Crystal record: Fe2Co2Pd (R3m)

This crystal was modelled from Fe2Co2Pt (R3m; itself made from Co by substitution) by replacing Pt by Pd.

Method
VASP relaxed the cell in r2SCAN, with PBE PAW potentials (Fe, Co, Pd), a 450 eV cutoff, Gaussian smearing of 0.1 eV. A copy was also relaxed with PBEsol (VASP) and the machine-learned potential MACE-MPA-0.

Computing times, on virtual CPUs of a shared Intel Xeon server
Method | k-points | One run
r2SCAN (VASP) | 16×16×16 | 5.8 min on 16 CPUs
PBEsol (VASP) | 16×16×16 | 3.3 min on 8 CPUs
MACE-MPA-0 | n/a | under 1 s on 1 CPU
One run is the wall time to compute the 5-atom cell from scratch, at fixed geometry with those k-points, plus any analysis of its bands, orbitals and charges, which differs between methods.

A machine-learned potential finds that this structure, once disturbed, distorts and gains at least 25 meV per atom. r2SCAN tends to overstate a metal's moments. The density of states is a broadened average over interpolated bands, and can be 20% or more from the value at the Fermi level itself. Bulk Fe2Co2Pd was computed with parallel spins. At its relaxed geometry under PBEsol, one antiparallel start ends about 160 meV per magnetic atom higher, and no other order was tried.

Structure
The crystal is trigonal, R3m (No. 160, hexagonal axes), with a = 2.641 Å, c = 30.664 Å. Its sites are Fe 3a (0, 0, 0.8026), 3a (0, 0, 0.4035); Co 3a (0, 0, 0.5949), 3a (0, 0, 0.1992); Pd 3a (0, 0, 0.9998).

Stability
At 0 K, MACE-MPA-0 finds no imaginary vibration in a supercell of 80 atoms. In r2SCAN it is unstable against its elements.

Properties
Property | r2SCAN | PBEsol | MACE-MPA-0
Formation energy (eV/atom) | 0.046 | 0.113 | 0.102
Spin moment per atom (μB) | 2.01 | 1.78 | n/a
Volume per atom (Å³) | 12.35 | 11.79 | 12.58
Bulk modulus (GPa) | n/a | n/a | 170
Density of states at E_F (states/eV per atom) | 0.83 | 1.04 | n/a

It has no band gap in r2SCAN, and the states at the Fermi level are mainly Co d and Fe d. In Quantum ESPRESSO, PBEsol converged to another spin state.